Crystal record: PbZn3S2Se2 (Cmm2)

The starting structure is that of CdZn3Se4 (P-43m), with Cd replaced by Pb and half of the Se replaced by S in one ordered arrangement.

VASP relaxed the cell in PBEsol, with PBE PAW potentials (S, Zn, Se, Pb_d), a 450 eV cutoff, Gaussian smearing of 0.02 eV. That geometry also served for the hybrid HSE06 (VASP). A copy was also relaxed with the machine-learned potential MACE-MPA-0.

Computing times, on virtual CPUs of a shared Intel Xeon server
Method | k-points | One run
PBEsol (VASP) | 5×5×5 | not given
HLE17 (VASP) | 5×5×5 | not given
r2SCAN (GPAW) | 5×5×5 | 15 min on 8 CPUs
SOGGA11-X (VASP) | 3×3×3 | not given
HSE06 (VASP) | 3×3×3 | not given
MACE-MPA-0 | n/a | under 1 s on 1 CPU
One run is the wall time to compute the 8-atom cell from scratch, at fixed geometry with those k-points, plus any analysis of its bands, orbitals and charges, which differs between methods. Semilocal runs correct the energies, forces and stresses of HSE06 (VASP) for a coarse k-mesh, and a single run's time leaves them out.

Spin-orbit coupling is left out of the properties listed below, though the crystal holds Pb. The formation energy's elemental references include the S8 molecule. The HSE06 k-mesh is coarse, which can put its gap about 0.05 eV off.

The crystal is orthorhombic (Cmm2). Its primitive cell in POSCAR format:
PbZn3S2Se2
1.0
3.8958 -4.5319 0
3.8958 4.5319 0
0 0 5.2467
S Zn Se Pb
2 3 2 1
Direct
0.2963 0.7037 0.2549
0.7037 0.2963 0.2549
0.5 0 0.4859
0.5 0.5 0.9868
0 0.5 0.4859
0.7551 0.7551 0.7137
0.2449 0.2449 0.7137
0 0 0.1042

At 0 K, PBEsol finds no imaginary vibration at the zone centre, though MACE-MPA-0 finds it unstable against strain.

Property | Method and value
Band gap (eV) | PBEsol gives 0.70, HSE06 gives 1.53
Formation energy (eV/atom) | PBEsol gives −0.544, MACE-MPA-0 gives −0.582
Volume per atom (Å³) | PBEsol gives 23.16, MACE-MPA-0 gives 24.87
Mean static permittivity | PBEsol gives 14.1
Bulk modulus (GPa) | PBEsol gives 48
Harmonic-mean electron mass (m_e) | PBEsol gives 0.271, HSE06 gives 0.267

In PBEsol the gap is indirect; the valence edge is mainly S p and Se p. SOGGA11-X typically makes a semiconductor's gap 1.6 eV too wide. The hybrid SOGGA11-X in the program VASP disagrees on the band gap, giving 3.21 eV.